Relaxed structures: Bi4Ti3O12

The crystal structure of Bi4Ti3O12 was changed from I4/mmm to C2/m or Fmmm. The composition was held, and the atoms and the lattice relaxed within each structure's symmetry.

Bi4Ti3O12 (I4/mmm), started as I4/mmm, unstable to distortion according to a learned potential, relaxed in PBE (VASP):
{"group": "I4/mmm", "cell": {"a": 3.84, "c": 33.283}, "sites": [["Bi", "4e", 0, 0, 0.0664], ["Bi", "4e", 0, 0, 0.2113], ["O", "4c", 0, 0.5, 0], ["O", "4d", 0, 0.5, 0.25], ["O", "4e", 0, 0, 0.3187], ["O", "4e", 0, 0, 0.4406], ["O", "8g", 0, 0.5, 0.1152], ["Ti", "2b", 0, 0, 0.5], ["Ti", "4e", 0, 0, 0.3726]]}

Bi4Ti3O12 (C2/m), unstable to distortion according to a learned potential, relaxed in PBE (VASP):
{"group": "C2/m", "cell": {"a": 5.548, "b": 5.449, "c": 16.99, "beta": 96.22}, "sites": [["Bi", "4i", 0.1265, 0, 0.132], ["Bi", "4i", 0.2454, 0.5, 0.5766], ["O", "4e", 0.25, 0.25, 0], ["O", "4h", 0, 0.25, 0.5], ["O", "4i", 0.02, 0.5, 0.118], ["O", "4i", 0.1302, 0.5, 0.36], ["O", "8j", 0.1784, 0.2592, 0.7687], ["Ti", "2b", 0, 0.5, 0], ["Ti", "4i", 0.1089, 0.5, 0.2542]]}
